Relaxed structures: Pb2TiSnO6

In Pb2TiSnO6, every Sn atom was replaced by Zr or Hf. Each began in the structure of Pb2TiSnO6, and the atoms and the lattice relaxed within its symmetry.

Pb2TiSnO6 (Pmm2), unstable to distortion according to a learned potential, relaxed in LDA (GPAW):
{"group": "Pmm2", "cell": {"a": 3.954, "b": 7.861, "c": 4.077}, "sites": [["O", "1a", 0, 0, 0.5082], ["O", "1b", 0, 0.5, 0.5025], ["O", "1c", 0.5, 0, 0.9631], ["O", "1d", 0.5, 0.5, 0.9906], ["O", "2h", 0.5, 0.2583, 0.5038], ["Pb", "2g", 0, 0.2568, 0.8871], ["Sn", "1c", 0.5, 0, 0.4482], ["Ti", "1d", 0.5, 0.5, 0.4252]]}

Pb2TiSnO6 (Pmm2), unstable to distortion according to a learned potential, relaxed in optB88-vdW (SIESTA):
{"group": "Pmm2", "cell": {"a": 4.046, "b": 8.021, "c": 4.269}, "sites": [["O", "1a", 0, 0, 0.519], ["O", "1b", 0, 0.5, 0.497], ["O", "1c", 0.5, 0, 0.9614], ["O", "1d", 0.5, 0.5, 0.0008], ["O", "2h", 0.5, 0.2604, 0.5045], ["Pb", "2g", 0, 0.2571, 0.8884], ["Sn", "1c", 0.5, 0, 0.4379], ["Ti", "1d", 0.5, 0.5, 0.4178]]}

Pb2TiZrO6 (Pmm2), relaxed in LDA (GPAW):
{"group": "Pmm2", "cell": {"a": 3.963, "b": 7.862, "c": 4.203}, "sites": [["O", "1a", 0, 0, 0.5218], ["O", "1b", 0, 0.5, 0.5044], ["O", "1c", 0.5, 0, 0.9695], ["O", "1d", 0.5, 0.5, 0.0014], ["O", "2h", 0.5, 0.2609, 0.5131], ["Pb", "2g", 0, 0.2588, 0.8731], ["Ti", "1d", 0.5, 0.5, 0.4197], ["Zr", "1c", 0.5, 0, 0.4305]]}

Pb2TiZrO6 (Pmm2), relaxed in optB88-vdW (SIESTA):
{"group": "Pmm2", "cell": {"a": 4.072, "b": 8.044, "c": 4.271}, "sites": [["O", "1a", 0, 0, 0.5096], ["O", "1b", 0, 0.5, 0.4968], ["O", "1c", 0.5, 0, 0.9698], ["O", "1d", 0.5, 0.5, 0.0017], ["O", "2h", 0.5, 0.262, 0.5052], ["Pb", "2g", 0, 0.2597, 0.8869], ["Ti", "1d", 0.5, 0.5, 0.4202], ["Zr", "1c", 0.5, 0, 0.4373]]}

Pb2TiHfO6 (Pmm2), relaxed in optB88-vdW (SIESTA):
{"group": "Pmm2", "cell": {"a": 4.069, "b": 8.035, "c": 4.203}, "sites": [["Hf", "1c", 0.5, 0, 0.4451], ["O", "1a", 0, 0, 0.4997], ["O", "1b", 0, 0.5, 0.4944], ["O", "1c", 0.5, 0, 0.9686], ["O", "1d", 0.5, 0.5, 0.9961], ["O", "2h", 0.5, 0.2603, 0.4998], ["Pb", "2g", 0, 0.2588, 0.8961], ["Ti", "1d", 0.5, 0.5, 0.4238]]}
